Computed properties of Ba2Eu2InGa3Al4 (I4mm)

This crystal was modelled from BaSrGa2Al2 (P4mm) by replacing 25% of the Ga by In in an ordered pattern, then replacing Sr by Eu.

Structure relaxed by PBEsol in our DFT code. Also run on that structure: LDA+U+SOC (VASP; U = 6 eV on Eu f). Relaxed separately: the hybrid HSE06 (our DFT code).

Computing times, on virtual CPUs of a shared AMD EPYC server
Method | k-points | One run
PBEsol (our DFT code) | 6×6×6 | 2.6 min on 1 CPU
LDA+U+SOC (VASP) | 6×6×6 | not given
r2SCAN (our DFT code) | 6×6×6 | 1.7 min on 2 CPUs
HSE06 (our DFT code) | 6×6×6 | 4 min on 16 CPUs
One run is the wall time to compute the 12-atom cell from scratch, at fixed geometry with those k-points, plus any analysis of its bands, orbitals and charges, which differs between methods.

PBEsol: Without U the 4f levels lie too near the Fermi level. HSE06: An open 4f shell can settle in one of several states, which need not be the lowest. LDA+U+SOC: An open 4f shell can settle in one of several states; the spins' axis needn't be the easy one; the orbital moments and any gap depend on which of an open shell's states the run finds, which needn't be the lowest. HSE06 tends to make a metal's bands too wide and its moments too large, so a GGA is often nearer to measurement. The density of states is a broadened average over interpolated bands, and can be 20% or more from the value at the Fermi level itself. Bulk Ba2Eu2InGa3Al4 was computed with parallel spins. At its relaxed geometry under PBEsol, the lower of two antiparallel starts ends within 15 meV per magnetic atom, so the true order is left open.

Property | PBEsol | HSE06 | LDA+U+SOC
Formation energy (eV/atom) | −0.416 | −0.434 | n/a
Spin moment per atom (μB) | 1.17 | 1.17 | 1.16
Volume per atom (Å³) | 25.71 | 27.23 | n/a
Bulk modulus (GPa) | 35 | n/a | n/a
Density of states within 0.4 eV of E_F (states/eV per atom) | 1.19 | 0.24 | 0.39

It has no band gap in PBEsol. It has none in HSE06 either.

At 0 K, PBEsol finds no imaginary vibration at the zone centre.

The crystal is tetragonal, I4mm (No. 107), with a = 6.254 Å, c = 15.777 Å. Its sites are Al 8c (0.259, 0.259, 0.3357); In 2a (0, 0, 0.2287); Ga 2a (0, 0, 0.7280), 4b (0, 1/2, 0.4336); Eu 4b (0, 1/2, 0.1841); Ba 2a (0, 0, 0.0052), 2a (0, 0, 0.5028).